Relaxed structures: LaCu2P2

Films of LaCu2P2 were cut with (100) or (101) faces. Each has the bulk's composition, and bare surfaces. Indices refer to the conventional cell of the ordered crystal (I4/mmm). The in-plane lattice was held at the bulk's, and all atoms relaxed.

The (100) surface of LaCu2P2 (I4/mmm), 11.6 Å film, relaxed in r2SCAN:
30
Lattice="11.2255 0 0 0 3.8989 0 0 0 22.7003" pbc="T T F"
P 2.049 1.949 6.402
P 9.177 1.949 6.402
La 5.613 1.949 6.616
Cu 3.025 0 6.773
Cu 8.2 0 6.773
La 0 0 7.83
Cu 3.054 1.949 8.533
Cu 8.172 1.949 8.533
P 4.478 0 8.562
P 6.748 0 8.562
P 1.575 1.949 10.248
P 9.651 1.949 10.248
Cu 2.893 0 10.352
Cu 8.332 0 10.352
La 5.613 1.949 10.738
La 0 0 11.962
Cu 2.72 1.949 12.349
Cu 8.506 1.949 12.349
P 4.038 0 12.453
P 7.187 0 12.453
P 1.135 1.949 14.139
P 10.091 1.949 14.139
Cu 2.559 0 14.168
Cu 8.667 0 14.168
La 5.613 1.949 14.87
Cu 2.587 1.949 15.928
Cu 8.638 1.949 15.928
La 0 0 16.084
P 3.564 0 16.299
P 7.662 0 16.299

The (100) surface of LaCu2P2 (I4/mmm), 11.6 Å film, relaxed in PBEsol:
30
Lattice="10.8594 0 0 0 3.8801 0 0 0 22.7003" pbc="T T F"
P 1.943 1.94 6.403
P 8.916 1.94 6.403
La 5.43 1.94 6.628
Cu 2.915 0 6.746
Cu 7.944 0 6.746
La 0 0 7.98
Cu 2.9 1.94 8.536
Cu 7.959 1.94 8.536
P 4.301 0 8.56
P 6.558 0 8.56
P 1.455 1.94 10.271
P 9.405 1.94 10.271
Cu 2.774 0 10.363
Cu 8.085 0 10.363
La 5.43 1.94 10.636
La 0 0 12.064
Cu 2.655 1.94 12.338
Cu 8.204 1.94 12.338
P 3.975 0 12.429
P 6.884 0 12.429
P 1.129 1.94 14.14
P 9.731 1.94 14.14
Cu 2.529 0 14.164
Cu 8.33 0 14.164
La 5.43 1.94 14.72
Cu 2.514 1.94 15.955
Cu 8.345 1.94 15.955
La 0 0 16.072
P 3.487 0 16.297
P 7.373 0 16.297

The (100) surface of LaCu2P2 (I4/mmm), 11.6 Å film, relaxed in r2SCAN+SOC:
30
Lattice="11.2265 0 0 0 3.8987 0 0 0 22.7003" pbc="T T F"
P 2.049 1.949 6.401
P 9.177 1.949 6.401
La 5.613 1.949 6.616
Cu 3.026 0 6.773
Cu 8.2 0 6.773
La 0 0 7.83
Cu 3.054 1.949 8.533
Cu 8.173 1.949 8.533
P 4.478 0 8.562
P 6.748 0 8.562
P 1.574 1.949 10.248
P 9.652 1.949 10.248
Cu 2.893 0 10.352
Cu 8.334 0 10.352
La 5.613 1.949 10.738
La 0 0 11.962
Cu 2.72 1.949 12.349
Cu 8.506 1.949 12.349
P 4.039 0 12.453
P 7.188 0 12.453
P 1.135 1.949 14.138
P 10.092 1.949 14.138
Cu 2.559 0 14.168
Cu 8.667 0 14.168
La 5.613 1.949 14.871
Cu 2.587 1.949 15.928
Cu 8.64 1.949 15.928
La 0 0 16.084
P 3.564 0 16.299
P 7.663 0 16.299

The (101) surface of LaCu2P2 (I4/mmm), 11.0 Å film, relaxed in r2SCAN:
15
Lattice="3.8989 0 0 -1.9494 5.9414 0 0 0 23.018" pbc="T T F"
P 1.949 0.609 6.521
Cu 0 1.581 7.009
La 1.949 4.619 7.846
Cu 1.949 1.239 8.811
P 0 2.529 9.073
P 0 5.258 10.194
Cu 0 0.637 10.554
La 1.949 3.251 11.509
Cu 0 5.865 12.464
P 0 1.244 12.824
P 0 3.972 13.945
Cu 1.949 5.263 14.207
La 1.949 1.882 15.172
Cu 0 4.92 16.009
P 1.949 5.893 16.497

The (101) surface of LaCu2P2 (I4/mmm), 11.0 Å film, relaxed in PBEsol:
15
Lattice="3.8801 0 0 -1.9401 5.7659 0 0 0 23.018" pbc="T T F"
P 1.94 0.831 6.577
Cu 0 1.777 7.133
La 1.94 4.582 7.817
Cu 1.94 1.308 8.863
P 0 2.66 9.216
P 0 5.126 10.151
Cu 0 0.651 10.572
La 1.94 3.155 11.509
Cu 0 5.659 12.446
P 0 1.184 12.867
P 0 3.65 13.802
Cu 1.94 5.001 14.155
La 1.94 1.728 15.201
Cu 0 4.533 15.885
P 1.94 5.479 16.441

The (101) surface of LaCu2P2 (I4/mmm), 11.0 Å film, relaxed in r2SCAN+SOC:
15
Lattice="3.8987 0 0 -1.9493 5.9419 0 0 0 23.018" pbc="T T F"
P 1.949 0.609 6.521
Cu 0 1.582 7.011
La 1.949 4.621 7.847
Cu 1.949 1.241 8.811
P 0 2.531 9.074
P 0 5.26 10.193
Cu 0 0.638 10.555
La 1.949 3.251 11.509
Cu 0 5.865 12.464
P 0 1.243 12.825
P 0 3.971 13.944
Cu 1.949 5.262 14.207
La 1.949 1.882 15.171
Cu 0 4.92 16.007
P 1.949 5.893 16.497
